Relaxed structures: BaMg4GeSi2

One point defect at a time was put into BaMg4GeSi2: Mg-on-Si antisite; Mg-on-Ge antisite; Ba vacancy. The perfect cell has 32 atoms. Its lattice was held, and the atoms relaxed.

BaMg4GeSi2 (P4/mmm), relaxed in r2SCAN (our DFT code):
{"group": "P4/mmm", "cell": {"a": 4.616, "c": 8.62}, "sites": [["Ba", "1a", 0, 0, 0], ["Ge", "1b", 0, 0, 0.5], ["Mg", "4i", 0, 0.5, 0.3168], ["Si", "2h", 0.5, 0.5, 0.1423]]}

BaMg4GeSi2 (P4/mmm), relaxed in r2SCAN+D3(BJ)-ATM (our DFT code):
{"group": "P4/mmm", "cell": {"a": 4.594, "c": 8.575}, "sites": [["Ba", "1a", 0, 0, 0], ["Ge", "1b", 0, 0, 0.5], ["Mg", "4i", 0, 0.5, 0.3169], ["Si", "2h", 0.5, 0.5, 0.1425]]}

A neutral Mg-on-Si antisite in BaMg4GeSi2 (P4/mmm), 32-atom cell, relaxed in r2SCAN (our DFT code):
{"group": "I4mm", "cell": {"a": 9.233, "c": 17.24}, "sites": [["Ba", "8c", 0.2465, 0.2465, 0.7488], ["Ge", "8c", 0.25, 0.25, 0.0008], ["Mg", "2a", 0, 0, 0.3148], ["Mg", "8d", 0, 0.248, 0.0904], ["Mg", "8d", 0, 0.2488, 0.9083], ["Mg", "8d", 0, 0.2505, 0.5925], ["Mg", "8d", 0, 0.2579, 0.4135], ["Si", "2a", 0, 0, 0.1694], ["Si", "2a", 0, 0, 0.6796], ["Si", "2a", 0, 0, 0.8217], ["Si", "4b", 0, 0.5, 0.1786], ["Si", "4b", 0, 0.5, 0.32]]}

A neutral Mg-on-Si antisite in BaMg4GeSi2 (P4/mmm), 32-atom cell, relaxed in PBEsol (VASP):
{"group": "I4mm", "cell": {"a": 9.18, "c": 17.109}, "sites": [["Ba", "8c", 0.2463, 0.2463, 0.7486], ["Ge", "8c", 0.2499, 0.2499, 0.0008], ["Mg", "2a", 0, 0, 0.3161], ["Mg", "8d", 0, 0.2486, 0.9078], ["Mg", "8d", 0, 0.2487, 0.0908], ["Mg", "8d", 0, 0.2502, 0.5927], ["Mg", "8d", 0, 0.2593, 0.4134], ["Si", "2a", 0, 0, 0.1703], ["Si", "2a", 0, 0, 0.68], ["Si", "2a", 0, 0, 0.821], ["Si", "4b", 0, 0.5, 0.1789], ["Si", "4b", 0, 0.5, 0.3194]]}

A neutral Mg-on-Si antisite in BaMg4GeSi2 (P4/mmm), 32-atom cell, relaxed in LDA (our DFT code):
{"group": "I4mm", "cell": {"a": 9.089, "c": 16.911}, "sites": [["Ba", "8c", 0.2464, 0.2464, 0.7487], ["Ge", "8c", 0.2499, 0.2499, 0.0007], ["Mg", "2a", 0, 0, 0.3164], ["Mg", "8d", 0, 0.2487, 0.9079], ["Mg", "8d", 0, 0.2487, 0.0907], ["Mg", "8d", 0, 0.2502, 0.5926], ["Mg", "8d", 0, 0.2591, 0.4134], ["Si", "2a", 0, 0, 0.1703], ["Si", "2a", 0, 0, 0.6798], ["Si", "2a", 0, 0, 0.8213], ["Si", "4b", 0, 0.5, 0.1787], ["Si", "4b", 0, 0.5, 0.3196]]}

A neutral Mg-on-Ge antisite in BaMg4GeSi2 (P4/mmm), 32-atom cell, relaxed in r2SCAN (our DFT code):
{"group": "I4/mmm", "cell": {"a": 9.233, "c": 17.24}, "sites": [["Ba", "4d", 0, 0.5, 0.25], ["Ba", "4e", 0, 0, 0.2452], ["Ge", "2b", 0, 0, 0.5], ["Ge", "4c", 0, 0.5, 0], ["Mg", "2a", 0, 0, 0], ["Mg", "16n", 0, 0.2486, 0.4083], ["Mg", "16n", 0, 0.2563, 0.0928], ["Si", "16m", 0.2496, 0.2496, 0.3203]]}

A neutral Mg-on-Ge antisite in BaMg4GeSi2 (P4/mmm), 32-atom cell, relaxed in PBEsol (VASP):
{"group": "I4/mmm", "cell": {"a": 9.18, "c": 17.109}, "sites": [["Ba", "4d", 0, 0.5, 0.25], ["Ba", "4e", 0, 0, 0.2459], ["Ge", "2b", 0, 0, 0.5], ["Ge", "4c", 0, 0.5, 0], ["Mg", "2a", 0, 0, 0], ["Mg", "16n", 0, 0.2487, 0.408], ["Mg", "16n", 0, 0.2566, 0.0935], ["Si", "16m", 0.2497, 0.2497, 0.3199]]}

A neutral Mg-on-Ge antisite in BaMg4GeSi2 (P4/mmm), 32-atom cell, relaxed in LDA (our DFT code):
{"group": "I4/mmm", "cell": {"a": 9.089, "c": 16.911}, "sites": [["Ba", "4d", 0, 0.5, 0.25], ["Ba", "4e", 0, 0, 0.246], ["Ge", "2b", 0, 0, 0.5], ["Ge", "4c", 0, 0.5, 0], ["Mg", "2a", 0, 0, 0], ["Mg", "16n", 0, 0.2487, 0.4081], ["Mg", "16n", 0, 0.2566, 0.0933], ["Si", "16m", 0.2497, 0.2497, 0.3201]]}

A neutral Ba vacancy in BaMg4GeSi2 (P4/mmm), 32-atom cell, relaxed in r2SCAN (our DFT code):
{"group": "I4/mmm", "cell": {"a": 9.233, "c": 17.24}, "sites": [["Ba", "2b", 0, 0, 0.5], ["Ba", "4c", 0, 0.5, 0], ["Ge", "4d", 0, 0.5, 0.25], ["Ge", "4e", 0, 0, 0.2498], ["Mg", "16n", 0, 0.2424, 0.1529], ["Mg", "16n", 0, 0.2506, 0.3398], ["Si", "16m", 0.2477, 0.2477, 0.4305]]}

A neutral Ba vacancy in BaMg4GeSi2 (P4/mmm), 32-atom cell, relaxed in PBEsol (VASP):
{"group": "I4/mmm", "cell": {"a": 9.18, "c": 17.109}, "sites": [["Ba", "2b", 0, 0, 0.5], ["Ba", "4c", 0, 0.5, 0], ["Ge", "4d", 0, 0.5, 0.25], ["Ge", "4e", 0, 0, 0.2496], ["Mg", "16n", 0, 0.2431, 0.1529], ["Mg", "16n", 0, 0.2502, 0.3401], ["Si", "16m", 0.2471, 0.2471, 0.4306]]}

A neutral Ba vacancy in BaMg4GeSi2 (P4/mmm), 32-atom cell, relaxed in LDA (our DFT code):
{"group": "I4/mmm", "cell": {"a": 9.089, "c": 16.911}, "sites": [["Ba", "2b", 0, 0, 0.5], ["Ba", "4c", 0, 0.5, 0], ["Ge", "4d", 0, 0.5, 0.25], ["Ge", "4e", 0, 0, 0.2499], ["Mg", "16n", 0, 0.2431, 0.1531], ["Mg", "16n", 0, 0.2503, 0.34], ["Si", "16m", 0.2472, 0.2472, 0.4304]]}

A neutral Ba vacancy in BaMg4GeSi2 (P4/mmm), 32-atom cell, relaxed in r2SCAN+D3(BJ)-ATM (our DFT code):
{"group": "I4/mmm", "cell": {"a": 9.187, "c": 17.15}, "sites": [["Ba", "2b", 0, 0, 0.5], ["Ba", "4c", 0, 0.5, 0], ["Ge", "4d", 0, 0.5, 0.25], ["Ge", "4e", 0, 0, 0.25], ["Mg", "16n", 0, 0.2424, 0.1531], ["Mg", "16n", 0, 0.2506, 0.3398], ["Si", "16m", 0.2478, 0.2478, 0.4304]]}
